Relaxed structures: In3P2As

In In3P2As, one As atom in 5 was replaced by S, Sb or Te. All runs used one cell of 30 atoms, in which the atoms and the lattice relaxed.

S substituting for As in In3P2As (I-4m2), 1 in 5, relaxed in PBEsol (VASP):
{"group": "I-4", "cell": {"a": 9.402, "c": 17.925}, "sites": [["As", "8g", 0.1039, 0.7999, 0.7494], ["In", "2a", 0, 0, 0], ["In", "4e", 0, 0, 0.3365], ["In", "8g", 0.0971, 0.2986, 0.8372], ["In", "8g", 0.0998, 0.3004, 0.1616], ["In", "8g", 0.1009, 0.2995, 0.5014], ["P", "4f", 0, 0.5, 0.5819], ["P", "8g", 0.097, 0.7995, 0.4183], ["P", "8g", 0.1009, 0.7991, 0.0812], ["S", "2c", 0, 0.5, 0.25]]}

Sb substituting for As in In3P2As (I-4m2), 1 in 5, relaxed in PBEsol (VASP):
{"group": "I-4", "cell": {"a": 9.445, "c": 17.94}, "sites": [["As", "8g", 0.0957, 0.7997, 0.7502], ["In", "2a", 0, 0, 0], ["In", "4e", 0, 0, 0.3372], ["In", "8g", 0.0975, 0.3011, 0.4992], ["In", "8g", 0.1025, 0.3014, 0.8369], ["In", "8g", 0.1045, 0.2899, 0.1588], ["P", "4f", 0, 0.5, 0.5816], ["P", "8g", 0.102, 0.8014, 0.0804], ["P", "8g", 0.1023, 0.8026, 0.4196], ["Sb", "2c", 0, 0.5, 0.25]]}

Te substituting for As in In3P2As (I-4m2), 1 in 5, relaxed in PBEsol (VASP):
{"group": "I-4", "cell": {"a": 9.474, "c": 18.037}, "sites": [["As", "8g", 0.0975, 0.7992, 0.7493], ["In", "2a", 0, 0, 0], ["In", "4e", 0, 0, 0.3369], ["In", "8g", 0.0977, 0.3014, 0.5001], ["In", "8g", 0.1001, 0.3007, 0.837], ["In", "8g", 0.1079, 0.2832, 0.1553], ["P", "4f", 0, 0.5, 0.5818], ["P", "8g", 0.1001, 0.803, 0.4198], ["P", "8g", 0.1032, 0.8012, 0.08], ["Te", "2c", 0, 0.5, 0.25]]}
